Relaxed structures from a DFT study of interstitial Zn in BN (F-43m)

They can include metastable forms, forms that only their symmetry keeps from distorting, and reference structures, such as a clean host or a free molecule. Many lattices were held, and may come from another functional.

A supercell with the defect (32 B, 32 N and 1 Zn atoms, charge +2), relaxed in r2SCAN:
65
Lattice="0 7.2267 0 -7.2267 0 0 0 0 7.2267" pbc="T T T"
B -7.097 0 0
Zn -3.857 0 0
B -1.846 0 0
B -1.784 1.959 0.032
B -3.628 3.614 0
B 0 3.614 0
B -5.454 5.372 0.046
N -6.314 0.904 0.903
N -4.52 2.706 0.894
N -0.881 2.743 0.911
N -6.364 4.487 0.91
N -2.716 4.507 0.902
N -0.926 6.349 0.878
N -2.533 0.974 0.973
N -4.683 6.141 1.086
B -7.216 1.813 1.813
B -3.644 1.837 1.837
B -5.427 3.602 1.819
B -1.812 3.616 1.819
B -3.651 5.382 1.845
B -7.203 5.37 1.857
B -5.454 7.181 1.855
B -1.784 0.032 1.958
N -4.52 0.894 2.705
N -0.881 0.912 2.742
N -6.329 2.709 2.708
N -2.715 2.712 2.711
N -4.519 4.486 2.741
N -0.916 4.515 2.712
N -6.364 6.317 2.74
N -2.716 6.325 2.72
B -3.628 0 3.613
B 0 0 3.613
B -5.427 1.819 3.601
B -1.812 1.82 3.616
B -3.628 3.614 3.613
B 0 3.614 3.613
B -5.427 5.408 3.625
B -1.812 5.408 3.611
N -6.364 0.911 4.487
N -2.716 0.903 4.506
N -4.519 2.741 4.486
N -0.916 2.712 4.515
N -6.329 4.519 4.518
N -2.715 4.516 4.515
N -4.52 6.333 4.521
N -0.881 6.316 4.484
B -1.784 7.195 5.268
B -5.454 0.046 5.371
B -3.651 1.846 5.381
B -7.203 1.858 5.369
B -5.427 3.626 5.408
B -1.812 3.611 5.407
B -7.216 5.414 5.414
B -3.644 5.39 5.389
N -4.683 1.086 6.141
N -0.926 0.878 6.349
N -6.364 2.74 6.316
N -2.716 2.721 6.324
N -4.52 4.522 6.332
N -0.881 4.485 6.315
N -6.314 6.324 6.323
N -2.533 6.254 6.253
B -5.454 1.856 7.18
B -1.784 5.269 7.195

A supercell with the defect (108 B, 108 N and 1 Zn atoms, charge +2), relaxed in r2SCAN:
217
Lattice="0 10.84 0 -10.84 0 0 0 0 10.84" pbc="T T T"
Zn -7.477 -0.001 0
B -5.452 0 0
B -3.471 0 0
B 0 0 0
B -5.384 1.971 0.033
B -7.237 3.632 0.002
B -9.04 5.42 0
B -5.419 5.42 0
B -1.804 5.42 0
B -3.59 7.193 0.002
B -0.016 7.205 0.007
B -9.089 8.983 0.045
B -1.785 9.019 0.006
N -9.944 0.899 0.899
N -2.69 0.909 0.909
N -8.13 2.706 0.894
N -0.905 2.715 0.902
N -4.476 2.759 0.912
N -9.941 4.519 0.904
N -6.323 4.521 0.906
N -2.701 4.523 0.904
N -8.134 6.32 0.906
N -4.511 6.316 0.907
N -0.914 6.312 0.907
N -9.982 8.083 0.914
N -6.321 8.113 0.901
N -2.71 8.127 0.909
N -0.904 9.931 0.909
N -4.528 9.964 0.876
N -6.13 0.974 0.974
N -8.301 9.749 1.091
B -7.263 1.846 1.846
B -3.588 1.824 1.824
B 0.001 1.806 1.806
B -9.042 3.618 1.81
B -5.418 3.642 1.822
B -1.8 3.618 1.809
B -7.231 5.421 1.812
B -3.608 5.417 1.813
B -0.003 5.415 1.812
B -9.047 7.205 1.822
B -5.416 7.207 1.816
B -1.801 7.21 1.82
B -0.016 9.015 1.825
B -1.785 10.834 1.821
B -7.267 8.986 1.854
B -3.563 8.98 1.86
B -9.089 10.795 1.857
B -5.384 0.034 1.972
N -8.13 0.894 2.707
N -0.905 0.902 2.715
N -9.938 2.708 2.708
N -6.323 2.715 2.715
N -2.704 2.713 2.713
N -8.132 4.516 2.711
N -4.515 4.52 2.717
N -0.904 4.514 2.712
N -9.943 6.312 2.719
N -6.321 6.319 2.715
N -2.711 6.319 2.715
N -4.514 8.13 2.71
N -0.913 8.118 2.722
N -6.321 9.939 2.727
N -2.71 9.931 2.713
N -4.477 0.912 2.759
N -8.131 8.086 2.754
N -9.982 9.926 2.757
B -7.237 0.002 3.632
B -9.042 1.81 3.618
B -5.418 1.822 3.642
B -1.8 1.809 3.618
B -7.233 3.624 3.623
B -3.61 3.619 3.619
B -0.001 3.614 3.614
B -9.038 5.416 3.62
B -5.419 5.42 3.62
B -1.805 5.416 3.618
B -7.232 7.206 3.634
B -3.607 7.215 3.626
B -0.002 7.217 3.623
B -9.047 9.018 3.635
B -5.416 9.024 3.634
B -1.801 9.02 3.63
B -3.59 10.838 3.647
B -0.016 10.833 3.635
N -9.941 0.904 4.519
N -6.323 0.906 4.521
N -2.701 0.904 4.524
N -8.132 2.711 4.516
N -4.515 2.717 4.52
N -0.904 2.712 4.514
N -9.94 4.516 4.516
N -6.323 4.518 4.518
N -2.71 4.517 4.517
N -8.131 6.313 4.527
N -4.517 6.322 4.518
N -0.906 6.32 4.52
N -9.943 8.121 4.528
N -6.321 8.125 4.521
N -2.711 8.125 4.521
N -8.134 9.934 4.52
N -4.511 9.933 4.524
N -0.914 9.933 4.528
B -9.04 0 5.42
B -5.419 0 5.42
B -1.804 0 5.42
B -7.231 1.812 5.421
B -3.608 1.813 5.417
B -0.003 1.813 5.415
B -9.038 3.62 5.416
B -5.419 3.62 5.42
B -1.804 3.618 5.416
B -7.231 5.42 5.42
B -3.611 5.42 5.42
B -0.001 5.42 5.42
B -9.038 7.22 5.424
B -5.419 7.22 5.42
B -1.805 7.222 5.424
B -7.231 9.028 5.419
B -3.608 9.027 5.423
B -0.003 9.028 5.425
N -8.134 0.906 6.32
N -4.511 0.907 6.316
N -0.914 0.907 6.312
N -9.943 2.719 6.312
N -6.321 2.715 6.319
N -2.711 2.715 6.319
N -8.131 4.527 6.313
N -4.517 4.518 6.322
N -0.906 4.52 6.32
N -9.94 6.324 6.324
N -6.323 6.322 6.322
N -2.71 6.323 6.323
N -8.132 8.129 6.324
N -4.515 8.123 6.32
N -0.904 8.128 6.326
N -9.941 9.936 6.321
N -6.323 9.934 6.319
N -2.701 9.936 6.317
B -3.589 0.002 7.193
B -0.016 0.007 7.205
B -9.047 1.822 7.205
B -5.416 1.816 7.207
B -1.801 1.82 7.21
B -7.232 3.634 7.206
B -3.607 3.626 7.214
B -0.002 3.623 7.217
B -9.038 5.424 7.22
B -5.419 5.42 7.22
B -1.804 5.424 7.222
B -7.233 7.217 7.216
B -3.61 7.221 7.221
B -0.001 7.226 7.226
B -9.042 9.03 7.222
B -5.418 9.018 7.198
B -1.8 9.031 7.222
B -7.237 10.838 7.208
N -9.982 0.914 8.083
N -6.321 0.901 8.114
N -2.71 0.909 8.127
N -4.514 2.709 8.131
N -0.913 2.722 8.118
N -8.131 2.754 8.086
N -9.943 4.528 8.121
N -6.321 4.521 8.125
N -2.711 4.521 8.125
N -8.132 6.324 8.129
N -4.515 6.32 8.123
N -0.904 6.326 8.128
N -9.938 8.132 8.132
N -6.323 8.125 8.125
N -2.704 8.127 8.127
N -8.13 9.946 8.134
N -4.476 9.928 8.081
N -0.905 9.938 8.125
B -5.384 10.807 8.869
B -9.089 0.045 8.983
B -1.784 0.007 9.019
B -0.016 1.826 9.015
B -7.267 1.854 8.986
B -3.562 1.86 8.98
B -9.047 3.635 9.018
B -5.416 3.634 9.024
B -1.801 3.63 9.02
B -7.231 5.419 9.028
B -3.608 5.423 9.027
B -0.003 5.425 9.027
B -9.042 7.222 9.03
B -5.418 7.198 9.018
B -1.8 7.222 9.031
B -7.263 8.994 8.994
B -3.588 9.016 9.016
B 0.001 9.034 9.034
N -8.3 1.091 9.749
N -0.904 0.909 9.931
N -6.321 2.726 9.939
N -2.71 2.713 9.931
N -9.982 2.757 9.926
N -8.134 4.52 9.934
N -4.511 4.524 9.933
N -0.914 4.528 9.933
N -9.941 6.321 9.936
N -6.323 6.319 9.934
N -2.701 6.316 9.936
N -8.13 8.134 9.946
N -4.477 8.081 9.928
N -0.905 8.125 9.938
N -9.944 9.941 9.941
N -6.13 9.866 9.866
N -2.69 9.931 9.931
N -4.527 0.876 9.964
B -1.784 1.821 10.833
B -9.089 1.857 10.795
B -3.589 3.647 10.838
B -0.016 3.635 10.833
B -7.237 7.208 10.838
B -5.384 8.868 10.806

A supercell with the defect (32 B, 32 N and 1 Zn atoms, charge +2), relaxed in HSE06 with r2SCAN's correction to the forces for the k-mesh:
65
Lattice="0 7.1949 0 -7.1949 0 0 0 0 7.1949" pbc="T T T"
Zn -3.846 0 0
B -1.769 1.949 0.029
B -5.426 5.347 0.044
N -6.282 0.899 0.901
N -4.497 2.692 0.89
N -0.873 2.73 0.909
N -6.333 4.465 0.907
N -2.701 4.485 0.9
N -0.918 6.319 0.876
N -2.516 0.968 0.97
N -4.662 6.109 1.086
B -7.179 1.806 1.804
B -3.621 1.827 1.826
B -5.397 3.587 1.81
B -1.799 3.6 1.81
B -7.168 5.349 1.846
B -3.628 5.357 1.838
B -5.426 7.151 1.848
B -1.769 0.031 1.947
N -4.497 0.889 2.694
N -0.873 0.907 2.731
N -6.297 2.696 2.697
N -2.7 2.698 2.7
N -4.496 4.465 2.73
N -0.909 4.494 2.701
N -6.333 6.288 2.73
N -2.701 6.295 2.71
B -7.19 0.001 3.596
B -3.607 0.001 3.597
B -5.397 1.812 3.585
B -1.799 1.812 3.598
B -7.189 3.598 3.596
B -3.605 3.598 3.596
B -5.397 5.385 3.608
B -1.799 5.385 3.595
N -6.333 0.905 4.467
N -2.701 0.898 4.487
N -4.496 2.728 4.466
N -0.909 2.699 4.496
N -6.297 4.497 4.499
N -2.7 4.495 4.497
N -4.497 6.304 4.503
N -0.873 6.286 4.465
B -1.769 7.166 5.246
B -5.426 0.046 5.345
B -7.168 1.848 5.347
B -3.628 1.84 5.355
B -5.397 3.61 5.383
B -1.799 3.597 5.383
B -7.179 5.39 5.389
B -3.621 5.369 5.367
N -4.662 1.084 6.111
N -2.517 6.225 6.227
N -0.918 0.873 6.321
N -6.333 2.728 6.29
N -2.701 2.708 6.296
N -4.497 4.501 6.306
N -0.873 4.464 6.288
N -6.282 6.294 6.296
B -5.426 1.85 7.149
B -7.063 0.001 7.194
B -1.835 0.001 7.194
B -7.19 3.598 7.194
B -3.607 3.598 7.194
B -1.769 5.248 7.164

A supercell with the defect (32 B, 32 N and 1 Zn atoms, charge +2), relaxed in PBEsol with r2SCAN's correction to the forces for the k-mesh:
65
Lattice="0 7.2134 0 -7.2134 0 0 0 0 7.2134" pbc="T T T"
Zn -3.849 0 0.001
B -1.773 1.955 0.028
B -5.44 5.362 0.041
N -6.299 0.902 0.904
N -4.509 2.699 0.893
N -0.875 2.737 0.912
N -6.349 4.478 0.909
N -2.708 4.496 0.903
N -0.92 6.334 0.88
N -2.527 0.975 0.977
N -4.672 6.127 1.086
B -7.198 1.811 1.809
B -3.63 1.832 1.83
B -5.411 3.597 1.814
B -1.804 3.609 1.815
B -7.187 5.364 1.849
B -3.636 5.371 1.842
B -5.44 7.172 1.851
B -1.774 0.03 1.954
N -4.509 0.891 2.701
N -0.875 0.91 2.739
N -6.314 2.703 2.705
N -2.707 2.705 2.707
N -4.508 4.477 2.737
N -0.912 4.505 2.708
N -6.349 6.304 2.735
N -2.708 6.31 2.717
B -7.207 0.001 3.606
B -3.617 0.001 3.606
B -5.411 1.816 3.595
B -1.803 1.817 3.607
B -7.207 3.608 3.606
B -3.614 3.608 3.606
B -5.411 5.399 3.616
B -1.804 5.398 3.604
N -6.349 0.907 4.48
N -2.708 0.901 4.498
N -4.508 2.734 4.479
N -0.912 2.706 4.507
N -6.314 4.509 4.511
N -2.707 4.506 4.508
N -4.509 6.32 4.514
N -0.875 6.301 4.476
B -1.773 7.186 5.258
B -5.439 0.043 5.36
B -3.635 1.844 5.369
B -7.187 1.852 5.362
B -5.411 3.618 5.397
B -1.803 3.606 5.396
B -7.198 5.404 5.402
B -3.63 5.384 5.382
N -4.672 1.083 6.13
N -2.527 6.236 6.238
N -0.92 0.878 6.336
N -6.349 2.734 6.306
N -2.708 2.715 6.312
N -4.509 4.512 6.322
N -0.875 4.474 6.303
N -6.299 6.309 6.311
B -7.082 0.001 7.212
B -1.847 0.001 7.213
B -5.439 1.853 7.17
B -7.207 3.608 7.212
B -3.617 3.608 7.212
B -1.774 5.26 7.183
